Relaxed structures: IrNi3Si2

In IrNi3Si2, one Ni atom in 12 (next to 8 Ni and 5 Si) was replaced by Fe or Cu. All runs used one cell of 24 atoms, in which the atoms and the lattice relaxed.

IrNi3Si2 (Pmc21), relaxed in r2SCAN:
{"group": "Pmc2_1", "cell": {"a": 3.64, "b": 6.915, "c": 5.511}, "sites": [["Ir", "2b", 0.5, 0.4268, 0.0791], ["Ni", "2a", 0, 0.0699, 0.9992], ["Ni", "2a", 0, 0.301, 0.3959], ["Ni", "2b", 0.5, 0.1874, 0.6905], ["Si", "2a", 0, 0.3739, 0.7945], ["Si", "2b", 0.5, 0.1193, 0.289]]}

IrNi3Si2 (Pmc21), relaxed in PBEsol:
{"group": "Pmc2_1", "cell": {"a": 3.663, "b": 6.962, "c": 5.4}, "sites": [["Ir", "2b", 0.5, 0.4345, 0.0797], ["Ni", "2a", 0, 0.0617, 0.9993], ["Ni", "2a", 0, 0.3029, 0.3914], ["Ni", "2b", 0.5, 0.1854, 0.6947], ["Si", "2a", 0, 0.3685, 0.8005], ["Si", "2b", 0.5, 0.1231, 0.2826]]}

IrNi3Si2 (Pmc21), relaxed in HSE06:
{"group": "Pmc2_1", "cell": {"a": 3.623, "b": 6.889, "c": 5.51}, "sites": [["Ir", "2b", 0.5, 0.4262, 0.079], ["Ni", "2a", 0, 0.0734, 0.9993], ["Ni", "2a", 0, 0.3015, 0.3974], ["Ni", "2b", 0.5, 0.1871, 0.6896], ["Si", "2a", 0, 0.3746, 0.7937], ["Si", "2b", 0.5, 0.1194, 0.2893]]}

Fe substituting for Ni (next to 8 Ni and 5 Si) in IrNi3Si2 (Pmc21), 1 in 12, spin-polarized, relaxed in r2SCAN:
24
Lattice="-3.6485 0.0142 -5.5322 3.6485 0.0142 -5.5322 0 -6.9116 0.0182" pbc="T T T"
Ni 0 -2.04 -10.486
Si 0 -4.291 -9.905
Ni 0 -0.461 -8.284
Ni 0 -4.803 -7.713
Si 0 -2.562 -7.151
Si -1.812 -6.064 -7.141
Si 1.812 -6.064 -7.141
Ni -1.83 -1.277 -6.57
Ni 1.83 -1.277 -6.57
Ir -1.835 -3.951 -5.951
Ir 1.835 -3.951 -5.951
Ni 0 -6.425 -5.517
Ni 0 -2.084 -4.949
Si 0 -4.319 -4.398
Si -1.801 -0.823 -4.344
Si 1.801 -0.823 -4.344
Ni -1.819 -5.6 -3.813
Ni 1.819 -5.6 -3.813
Ir -1.827 -2.939 -3.19
Ir 1.827 -2.939 -3.19
Ni 0 -0.482 -2.757
Ni 0 -4.815 -2.19
Si 0 -2.578 -1.62
Fe 0 -6.444 0.003

Fe substituting for Ni (next to 8 Ni and 5 Si) in IrNi3Si2 (Pmc21), 1 in 12, spin-polarized, relaxed in PBEsol:
24
Lattice="-3.6625 -0.0012 -5.4269 3.6625 -0.0012 -5.4269 0 -6.9409 -0.0015" pbc="T T T"
Ni 0 -2.097 -10.276
Si 0 -4.388 -9.755
Ni 0 -0.431 -8.137
Ni 0 -4.847 -7.546
Si -1.836 -6.096 -6.974
Si 1.836 -6.096 -6.974
Si 0 -2.567 -7.047
Ni -1.834 -1.301 -6.478
Ni 1.834 -1.301 -6.478
Ir -1.838 -3.943 -5.85
Ir 1.838 -3.943 -5.85
Ni 0 -6.511 -5.423
Ni 0 -2.105 -4.836
Si 0 -4.375 -4.347
Si -1.833 -0.847 -4.258
Si 1.833 -0.847 -4.258
Ni -1.821 -5.647 -3.761
Ni 1.821 -5.647 -3.761
Ir -1.838 -3.006 -3.145
Ir 1.838 -3.006 -3.145
Ni 0 -0.439 -2.718
Ni 0 -4.829 -2.136
Si 0 -2.557 -1.632
Fe 0 -6.496 -0.016

Fe substituting for Ni (next to 8 Ni and 5 Si) in IrNi3Si2 (Pmc21), 1 in 12, spin-polarized, relaxed in HSE06:
24
Lattice="-3.6354 0.0182 -5.5461 3.6354 0.0182 -5.5461 0 -6.8882 0.0233" pbc="T T T"
Ni 0 -2.008 -10.507
Si 0 -4.231 -9.91
Ni 0 -0.481 -8.306
Ni 0 -4.77 -7.741
Si -1.789 -6.037 -7.173
Si 1.789 -6.037 -7.173
Si 0 -2.553 -7.171
Ni -1.821 -1.265 -6.577
Ni 1.821 -1.265 -6.577
Ir -1.834 -3.943 -5.963
Ir 1.834 -3.943 -5.963
Ni 0 -6.371 -5.53
Ni 0 -2.091 -4.979
Si 0 -4.301 -4.405
Si -1.765 -0.824 -4.345
Si 1.765 -0.824 -4.345
Ni -1.82 -5.581 -3.822
Ni 1.82 -5.581 -3.822
Ir -1.811 -2.918 -3.193
Ir 1.811 -2.918 -3.193
Ni 0 -0.511 -2.752
Ni 0 -4.798 -2.205
Si 0 -2.581 -1.601
Fe 0 -6.407 0.011

Cu substituting for Ni (next to 8 Ni and 5 Si) in IrNi3Si2 (Pmc21), 1 in 12, relaxed in r2SCAN:
24
Lattice="-3.6477 0.0218 -5.543 3.6477 0.0218 -5.543 0 -6.9069 0.0274" pbc="T T T"
Ni 0 -2.003 -10.479
Si 0 -4.22 -9.914
Ni 0 -0.458 -8.305
Ni 0 -4.77 -7.739
Si -1.782 -6.049 -7.173
Si 1.782 -6.049 -7.173
Si 0 -2.546 -7.165
Ni -1.825 -1.253 -6.575
Ni 1.825 -1.253 -6.575
Ir -1.832 -3.947 -5.964
Ir 1.832 -3.947 -5.964
Ni 0 -6.406 -5.525
Ni 0 -2.089 -4.965
Si 0 -4.322 -4.389
Si -1.779 -0.826 -4.34
Si 1.779 -0.826 -4.34
Ni -1.845 -5.595 -3.835
Ni 1.845 -5.595 -3.835
Ir -1.808 -2.931 -3.182
Ir 1.808 -2.931 -3.182
Ni 0 -0.484 -2.737
Ni 0 -4.836 -2.18
Si 0 -2.592 -1.585
Cu 0 -6.454 0.001

Cu substituting for Ni (next to 8 Ni and 5 Si) in IrNi3Si2 (Pmc21), 1 in 12, relaxed in PBEsol:
24
Lattice="-3.6704 0.0196 -5.4323 3.6704 0.0196 -5.4323 0 -6.952 0.0239" pbc="T T T"
Ni 0 -2.038 -10.247
Si 0 -4.291 -9.752
Ni 0 -0.413 -8.144
Ni 0 -4.794 -7.565
Si 0 -2.53 -7.052
Si -1.793 -6.067 -6.999
Si 1.793 -6.067 -6.999
Ni -1.837 -1.253 -6.466
Ni 1.837 -1.253 -6.466
Ir -1.839 -3.922 -5.85
Ir 1.839 -3.922 -5.85
Ni 0 -6.499 -5.416
Ni 0 -2.111 -4.841
Si 0 -4.383 -4.328
Si -1.794 -0.856 -4.224
Si 1.794 -0.856 -4.224
Ni -1.856 -5.647 -3.783
Ni 1.856 -5.647 -3.783
Ir -1.822 -3.002 -3.125
Ir 1.822 -3.002 -3.125
Ni 0 -0.433 -2.691
Ni 0 -4.859 -2.109
Si 0 -2.575 -1.586
Cu 0 -6.554 0.004

Cu substituting for Ni (next to 8 Ni and 5 Si) in IrNi3Si2 (Pmc21), 1 in 12, relaxed in HSE06:
24
Lattice="-3.6289 0.0207 -5.5624 3.6289 0.0207 -5.5624 0 -6.8731 0.0262" pbc="T T T"
Ni 0 -1.989 -10.52
Si 0 -4.179 -9.931
Ni 0 -0.479 -8.339
Ni 0 -4.738 -7.773
Si -1.762 -6.02 -7.209
Si 1.762 -6.02 -7.209
Si 0 -2.539 -7.19
Ni -1.816 -1.244 -6.592
Ni 1.816 -1.244 -6.592
Ir -1.829 -3.941 -5.981
Ir 1.829 -3.941 -5.981
Ni 0 -6.35 -5.545
Ni 0 -2.095 -5
Si 0 -4.301 -4.4
Si -1.756 -0.827 -4.36
Si 1.756 -0.827 -4.36
Ni -1.84 -5.573 -3.843
Ni 1.84 -5.573 -3.843
Ir -1.792 -2.907 -3.19
Ir 1.792 -2.907 -3.19
Ni 0 -0.509 -2.751
Ni 0 -4.813 -2.2
Si 0 -2.589 -1.575
Cu 0 -6.394 -0.007
